Relaxed structures: C6H4Br2O2S

Biaxial strain was applied to C6H4Br2O2S in the (001) plane. Positive strain is tensile. The atoms and the rest of the lattice relaxed, so that the only stress is the imposed one.

C6H4Br2O2S (Pc), relaxed in r2SCAN+D3(BJ):
{"group": "Pc", "cell": {"a": 3.964, "b": 11.156, "c": 9.711, "beta": 109.15}, "sites": [["Br", "2a", 0.3723, 0.3102, 0.8484], ["Br", "2a", 0.3799, 0.3516, 0.4734], ["C", "2a", 0.0653, 0.3015, 0.2942], ["C", "2a", 0.6482, 0.2859, 0.0429], ["C", "2a", 0.6835, 0.18, 0.1173], ["C", "2a", 0.7021, 0.0256, 0.6427], ["C", "2a", 0.7794, 0.0074, 0.8034], ["C", "2a", 0.9254, 0.1889, 0.2627], ["H", "2a", 0.5282, 0.1024, 0.6036], ["H", "2a", 0.533, 0.0069, 0.328], ["H", "2a", 0.9228, 0.0836, 0.8653], ["H", "2a", 0.9471, 0.0379, 0.6159], ["O", "2a", 0.0097, 0.0951, 0.3558], ["O", "2a", 0.5123, 0.0768, 0.0629], ["S", "2a", 0.9042, 0.3982, 0.149]]}

C6H4Br2O2S (Pc), relaxed in r2SCAN+D3(BJ)-ATM:
{"group": "Pc", "cell": {"a": 3.984, "b": 11.193, "c": 9.738, "beta": 109.23}, "sites": [["Br", "2a", 0.373, 0.31, 0.8493], ["Br", "2a", 0.3782, 0.351, 0.4728], ["C", "2a", 0.0642, 0.3011, 0.2941], ["C", "2a", 0.6487, 0.2856, 0.0433], ["C", "2a", 0.6842, 0.18, 0.1174], ["C", "2a", 0.7022, 0.0249, 0.6428], ["C", "2a", 0.7796, 0.0067, 0.8032], ["C", "2a", 0.9252, 0.1888, 0.2626], ["H", "2a", 0.5286, 0.1014, 0.6038], ["H", "2a", 0.5346, 0.0077, 0.3276], ["H", "2a", 0.9221, 0.0827, 0.8649], ["H", "2a", 0.946, 0.0375, 0.6162], ["O", "2a", 0.0097, 0.0953, 0.3553], ["O", "2a", 0.5138, 0.0771, 0.063], ["S", "2a", 0.9034, 0.3975, 0.1492]]}

C6H4Br2O2S (Pc), -2% biaxial strain in the (001) plane, relaxed in r2SCAN+D3(BJ):
{"group": "Pc", "cell": {"a": 3.886, "b": 10.911, "c": 9.773, "beta": 108.61}, "sites": [["Br", "2a", 0.3811, 0.3525, 0.4748], ["Br", "2a", 0.3885, 0.3146, 0.8516], ["C", "2a", 0.0681, 0.3035, 0.2957], ["C", "2a", 0.6593, 0.289, 0.0449], ["C", "2a", 0.6854, 0.1808, 0.1181], ["C", "2a", 0.6996, 0.0293, 0.6418], ["C", "2a", 0.771, 0.0122, 0.8011], ["C", "2a", 0.9232, 0.1891, 0.2631], ["H", "2a", 0.5183, 0.0008, 0.325], ["H", "2a", 0.5229, 0.1075, 0.6018], ["H", "2a", 0.9173, 0.0901, 0.8616], ["H", "2a", 0.9506, 0.0418, 0.6158], ["O", "2a", 0.0009, 0.0931, 0.3551], ["O", "2a", 0.5101, 0.0759, 0.0633], ["S", "2a", 0.9173, 0.403, 0.1519]]}

C6H4Br2O2S (Pc), -2% biaxial strain in the (001) plane, relaxed in rVV10:
{"group": "Pc", "cell": {"a": 3.846, "b": 10.817, "c": 9.769, "beta": 108.23}, "sites": [["Br", "2a", 0.3887, 0.3539, 0.4805], ["Br", "2a", 0.3969, 0.319, 0.8486], ["C", "2a", 0.0722, 0.3063, 0.2982], ["C", "2a", 0.6646, 0.2929, 0.0449], ["C", "2a", 0.6855, 0.1833, 0.1182], ["C", "2a", 0.6942, 0.0315, 0.6403], ["C", "2a", 0.7673, 0.0155, 0.8004], ["C", "2a", 0.9231, 0.1907, 0.2641], ["H", "2a", 0.5113, 0.11, 0.5993], ["H", "2a", 0.5121, 0.0034, 0.8263], ["H", "2a", 0.9191, 0.0945, 0.8602], ["H", "2a", 0.9473, 0.0449, 0.6124], ["O", "2a", 0.0003, 0.0922, 0.356], ["O", "2a", 0.5036, 0.077, 0.0624], ["S", "2a", 0.9273, 0.4084, 0.1537]]}

C6H4Br2O2S (Pc), -2% biaxial strain in the (001) plane, relaxed in r2SCAN+D3(BJ)-ATM:
{"group": "Pc", "cell": {"a": 3.908, "b": 10.956, "c": 9.796, "beta": 108.72}, "sites": [["Br", "2a", 0.3799, 0.3522, 0.4737], ["Br", "2a", 0.3876, 0.3138, 0.8521], ["C", "2a", 0.0672, 0.3031, 0.2951], ["C", "2a", 0.6586, 0.2884, 0.045], ["C", "2a", 0.6858, 0.1806, 0.1181], ["C", "2a", 0.6997, 0.0285, 0.6422], ["C", "2a", 0.7719, 0.0111, 0.8012], ["C", "2a", 0.9233, 0.1891, 0.2628], ["H", "2a", 0.5208, 0.0023, 0.3251], ["H", "2a", 0.5235, 0.1064, 0.6025], ["H", "2a", 0.9171, 0.0887, 0.8618], ["H", "2a", 0.9493, 0.0412, 0.6163], ["O", "2a", 0.0018, 0.0935, 0.3547], ["O", "2a", 0.5113, 0.0761, 0.0635], ["S", "2a", 0.9157, 0.402, 0.1515]]}

C6H4Br2O2S (Pc), -1% biaxial strain in the (001) plane, relaxed in r2SCAN+D3(BJ):
{"group": "Pc", "cell": {"a": 3.926, "b": 11.022, "c": 9.746, "beta": 108.96}, "sites": [["Br", "2a", 0.3826, 0.313, 0.85], ["Br", "2a", 0.3833, 0.3518, 0.4746], ["C", "2a", 0.0688, 0.3025, 0.2953], ["C", "2a", 0.6559, 0.2878, 0.044], ["C", "2a", 0.685, 0.1807, 0.1177], ["C", "2a", 0.6989, 0.0273, 0.642], ["C", "2a", 0.7735, 0.0097, 0.8021], ["C", "2a", 0.9249, 0.1891, 0.2631], ["H", "2a", 0.5227, 0.1047, 0.6023], ["H", "2a", 0.524, 0.0041, 0.3262], ["H", "2a", 0.9178, 0.087, 0.8632], ["H", "2a", 0.9469, 0.0401, 0.6158], ["O", "2a", 0.0045, 0.094, 0.3555], ["O", "2a", 0.5104, 0.0768, 0.0629], ["S", "2a", 0.9143, 0.4008, 0.1507]]}

C6H4Br2O2S (Pc), -1% biaxial strain in the (001) plane, relaxed in rVV10:
{"group": "Pc", "cell": {"a": 3.885, "b": 10.927, "c": 9.738, "beta": 108.61}, "sites": [["Br", "2a", 0.3914, 0.3176, 0.8467], ["Br", "2a", 0.3921, 0.3533, 0.4804], ["C", "2a", 0.0738, 0.3052, 0.2977], ["C", "2a", 0.6614, 0.2918, 0.0438], ["C", "2a", 0.685, 0.1833, 0.1177], ["C", "2a", 0.6931, 0.0294, 0.6406], ["C", "2a", 0.7693, 0.0129, 0.8016], ["C", "2a", 0.9249, 0.1909, 0.2641], ["H", "2a", 0.5108, 0.107, 0.5999], ["H", "2a", 0.5172, 0.0002, 0.3276], ["H", "2a", 0.9189, 0.0912, 0.862], ["H", "2a", 0.9432, 0.043, 0.6126], ["O", "2a", 0.0036, 0.0934, 0.3566], ["O", "2a", 0.5036, 0.078, 0.062], ["S", "2a", 0.9252, 0.4062, 0.1524]]}

C6H4Br2O2S (Pc), -1% biaxial strain in the (001) plane, relaxed in r2SCAN+D3(BJ)-ATM:
{"group": "Pc", "cell": {"a": 3.948, "b": 11.068, "c": 9.77, "beta": 109.07}, "sites": [["Br", "2a", 0.3817, 0.3122, 0.8505], ["Br", "2a", 0.3821, 0.3515, 0.4734], ["C", "2a", 0.0678, 0.3021, 0.2947], ["C", "2a", 0.6553, 0.2872, 0.044], ["C", "2a", 0.6853, 0.1805, 0.1177], ["C", "2a", 0.6991, 0.0266, 0.6425], ["C", "2a", 0.7744, 0.0087, 0.8022], ["C", "2a", 0.9249, 0.1891, 0.2628], ["H", "2a", 0.5234, 0.1036, 0.603], ["H", "2a", 0.5265, 0.0055, 0.3263], ["H", "2a", 0.9178, 0.0857, 0.8634], ["H", "2a", 0.9456, 0.0396, 0.6163], ["O", "2a", 0.0053, 0.0945, 0.3552], ["O", "2a", 0.5117, 0.077, 0.0632], ["S", "2a", 0.9126, 0.3998, 0.1503]]}

C6H4Br2O2S (Pc), +1% biaxial strain in the (001) plane, relaxed in r2SCAN+D3(BJ):
{"group": "Pc", "cell": {"a": 4.005, "b": 11.245, "c": 9.703, "beta": 109.65}, "sites": [["Br", "2a", 0.3736, 0.3104, 0.8472], ["Br", "2a", 0.3908, 0.3494, 0.4738], ["C", "2a", 0.0723, 0.3002, 0.2943], ["C", "2a", 0.6518, 0.2857, 0.0423], ["C", "2a", 0.6849, 0.1808, 0.1169], ["C", "2a", 0.6956, 0.0231, 0.6427], ["C", "2a", 0.7764, 0.0046, 0.8041], ["C", "2a", 0.9286, 0.1891, 0.2629], ["H", "2a", 0.5195, 0.0986, 0.6036], ["H", "2a", 0.5336, 0.0111, 0.3286], ["H", "2a", 0.9164, 0.0807, 0.8662], ["H", "2a", 0.9373, 0.0369, 0.616], ["O", "2a", 0.0103, 0.096, 0.3564], ["O", "2a", 0.5103, 0.0789, 0.0623], ["S", "2a", 0.9121, 0.3963, 0.1484]]}

C6H4Br2O2S (Pc), +1% biaxial strain in the (001) plane, relaxed in rVV10:
{"group": "Pc", "cell": {"a": 3.964, "b": 11.148, "c": 9.68, "beta": 109.27}, "sites": [["Br", "2a", 0.3768, 0.3147, 0.8435], ["Br", "2a", 0.3966, 0.3521, 0.4797], ["C", "2a", 0.0754, 0.3035, 0.2966], ["C", "2a", 0.6531, 0.2897, 0.042], ["C", "2a", 0.6838, 0.1834, 0.1169], ["C", "2a", 0.6921, 0.0253, 0.6412], ["C", "2a", 0.7754, 0.0078, 0.8038], ["C", "2a", 0.9287, 0.1911, 0.2638], ["H", "2a", 0.5105, 0.1011, 0.6013], ["H", "2a", 0.5302, 0.0069, 0.3305], ["H", "2a", 0.9216, 0.0848, 0.8653], ["H", "2a", 0.9355, 0.0397, 0.6125], ["O", "2a", 0.0119, 0.0955, 0.3575], ["O", "2a", 0.5043, 0.0798, 0.0614], ["S", "2a", 0.9177, 0.4022, 0.1498]]}

C6H4Br2O2S (Pc), +1% biaxial strain in the (001) plane, relaxed in r2SCAN+D3(BJ)-ATM:
{"group": "Pc", "cell": {"a": 4.028, "b": 11.291, "c": 9.729, "beta": 109.79}, "sites": [["Br", "2a", 0.372, 0.309, 0.8474], ["Br", "2a", 0.3884, 0.3493, 0.4723], ["C", "2a", 0.0705, 0.2998, 0.2934], ["C", "2a", 0.6507, 0.2847, 0.042], ["C", "2a", 0.6851, 0.1803, 0.1168], ["C", "2a", 0.6965, 0.0227, 0.6433], ["C", "2a", 0.7779, 0.0038, 0.8044], ["C", "2a", 0.9283, 0.1889, 0.2625], ["H", "2a", 0.5212, 0.098, 0.6046], ["H", "2a", 0.5365, 0.0123, 0.3287], ["H", "2a", 0.9171, 0.0795, 0.8668], ["H", "2a", 0.9368, 0.0367, 0.6169], ["O", "2a", 0.0112, 0.0964, 0.3561], ["O", "2a", 0.512, 0.0787, 0.0626], ["S", "2a", 0.9094, 0.3951, 0.1476]]}

C6H4Br2O2S (Pc), +2% biaxial strain in the (001) plane, relaxed in r2SCAN+D3(BJ):
{"group": "Pc", "cell": {"a": 4.045, "b": 11.356, "c": 9.693, "beta": 110.15}, "sites": [["Br", "2a", 0.3644, 0.3059, 0.8438], ["Br", "2a", 0.3907, 0.3498, 0.4711], ["C", "2a", 0.0707, 0.2991, 0.2921], ["C", "2a", 0.6466, 0.2826, 0.0397], ["C", "2a", 0.6839, 0.1792, 0.1159], ["C", "2a", 0.6971, 0.0226, 0.6447], ["C", "2a", 0.7805, 0.0024, 0.8064], ["C", "2a", 0.9293, 0.1887, 0.2622], ["H", "2a", 0.5222, 0.0976, 0.6066], ["H", "2a", 0.5404, 0.0143, 0.3305], ["H", "2a", 0.9196, 0.0773, 0.8701], ["H", "2a", 0.9362, 0.0369, 0.6184], ["O", "2a", 0.0142, 0.0973, 0.3572], ["O", "2a", 0.5116, 0.0778, 0.0624], ["S", "2a", 0.906, 0.3931, 0.1445]]}

C6H4Br2O2S (Pc), +2% biaxial strain in the (001) plane, relaxed in rVV10:
{"group": "Pc", "cell": {"a": 4.003, "b": 11.259, "c": 9.662, "beta": 109.65}, "sites": [["Br", "2a", 0.3708, 0.3131, 0.8418], ["Br", "2a", 0.3985, 0.3516, 0.4791], ["C", "2a", 0.0758, 0.3026, 0.2959], ["C", "2a", 0.6497, 0.2886, 0.041], ["C", "2a", 0.6835, 0.1833, 0.1164], ["C", "2a", 0.6918, 0.0233, 0.6417], ["C", "2a", 0.7777, 0.0052, 0.8049], ["C", "2a", 0.9301, 0.1913, 0.2636], ["H", "2a", 0.5107, 0.0984, 0.6021], ["H", "2a", 0.5355, 0.0104, 0.3316], ["H", "2a", 0.9221, 0.0815, 0.8672], ["H", "2a", 0.9325, 0.0381, 0.6131], ["O", "2a", 0.0151, 0.0967, 0.3579], ["O", "2a", 0.5053, 0.0806, 0.0609], ["S", "2a", 0.9144, 0.4002, 0.1484]]}

C6H4Br2O2S (Pc), +2% biaxial strain in the (001) plane, relaxed in r2SCAN+D3(BJ)-ATM:
{"group": "Pc", "cell": {"a": 4.068, "b": 11.403, "c": 9.715, "beta": 110.21}, "sites": [["Br", "2a", 0.3642, 0.3052, 0.8445], ["Br", "2a", 0.3897, 0.3493, 0.4698], ["C", "2a", 0.0701, 0.2986, 0.2914], ["C", "2a", 0.6463, 0.282, 0.0398], ["C", "2a", 0.6842, 0.1791, 0.116], ["C", "2a", 0.6969, 0.0218, 0.6451], ["C", "2a", 0.7813, 0.0014, 0.8065], ["C", "2a", 0.9294, 0.1886, 0.2618], ["H", "2a", 0.5224, 0.0964, 0.6073], ["H", "2a", 0.543, 0.0155, 0.3308], ["H", "2a", 0.9194, 0.0761, 0.8702], ["H", "2a", 0.9344, 0.0364, 0.6187], ["O", "2a", 0.0148, 0.0976, 0.3567], ["O", "2a", 0.5126, 0.0781, 0.0627], ["S", "2a", 0.9049, 0.3921, 0.1441]]}

C6H4Br2O2S (Pc), +2% biaxial strain in the (001) plane, other dimensions held, relaxed in r2SCAN+D3(BJ):
{"group": "Pc", "cell": {"a": 4.045, "b": 11.356, "c": 9.745, "beta": 109.66}, "sites": [["Br", "2a", 0.3671, 0.3054, 0.8472], ["Br", "2a", 0.3796, 0.3498, 0.4694], ["C", "2a", 0.0642, 0.299, 0.2917], ["C", "2a", 0.6461, 0.2821, 0.0413], ["C", "2a", 0.6844, 0.1785, 0.1166], ["C", "2a", 0.7013, 0.0234, 0.6447], ["C", "2a", 0.7824, 0.0036, 0.8053], ["C", "2a", 0.9267, 0.1882, 0.2617], ["H", "2a", 0.5284, 0.0987, 0.607], ["H", "2a", 0.5421, 0.0121, 0.3298], ["H", "2a", 0.9224, 0.0784, 0.8681], ["H", "2a", 0.9406, 0.0369, 0.6182], ["O", "2a", 0.0129, 0.0965, 0.3556], ["O", "2a", 0.5152, 0.0768, 0.0634], ["S", "2a", 0.9002, 0.393, 0.1456]]}

C6H4Br2O2S (Pc), +2% biaxial strain in the (001) plane, other dimensions held, relaxed in rVV10:
{"group": "Pc", "cell": {"a": 4.003, "b": 11.259, "c": 9.725, "beta": 109.24}, "sites": [["Br", "2a", 0.3781, 0.3128, 0.8448], ["Br", "2a", 0.389, 0.3515, 0.4774], ["C", "2a", 0.0708, 0.3027, 0.2955], ["C", "2a", 0.6533, 0.2882, 0.0422], ["C", "2a", 0.6854, 0.1829, 0.1169], ["C", "2a", 0.6941, 0.0237, 0.642], ["C", "2a", 0.7767, 0.0057, 0.8039], ["C", "2a", 0.9277, 0.1911, 0.2632], ["H", "2a", 0.514, 0.0989, 0.6027], ["H", "2a", 0.534, 0.0094, 0.3304], ["H", "2a", 0.9207, 0.0819, 0.8654], ["H", "2a", 0.9354, 0.0384, 0.6137], ["O", "2a", 0.0119, 0.0965, 0.3565], ["O", "2a", 0.5089, 0.0801, 0.0618], ["S", "2a", 0.9134, 0.4001, 0.1492]]}

C6H4Br2O2S (Pc), +2% biaxial strain in the (001) plane, other dimensions held, relaxed in r2SCAN+D3(BJ)-ATM:
{"group": "Pc", "cell": {"a": 4.068, "b": 11.403, "c": 9.769, "beta": 109.74}, "sites": [["Br", "2a", 0.3669, 0.3052, 0.8484], ["Br", "2a", 0.3791, 0.3488, 0.4687], ["C", "2a", 0.064, 0.2983, 0.2915], ["C", "2a", 0.646, 0.2817, 0.0418], ["C", "2a", 0.6849, 0.1784, 0.1168], ["C", "2a", 0.7008, 0.0226, 0.6447], ["C", "2a", 0.7829, 0.0029, 0.805], ["C", "2a", 0.9271, 0.1879, 0.2615], ["H", "2a", 0.5279, 0.0975, 0.6072], ["H", "2a", 0.5445, 0.0132, 0.3297], ["H", "2a", 0.9217, 0.0775, 0.8676], ["H", "2a", 0.9384, 0.0365, 0.618], ["O", "2a", 0.0136, 0.0965, 0.355], ["O", "2a", 0.5162, 0.0772, 0.0636], ["S", "2a", 0.8995, 0.3921, 0.1459]]}
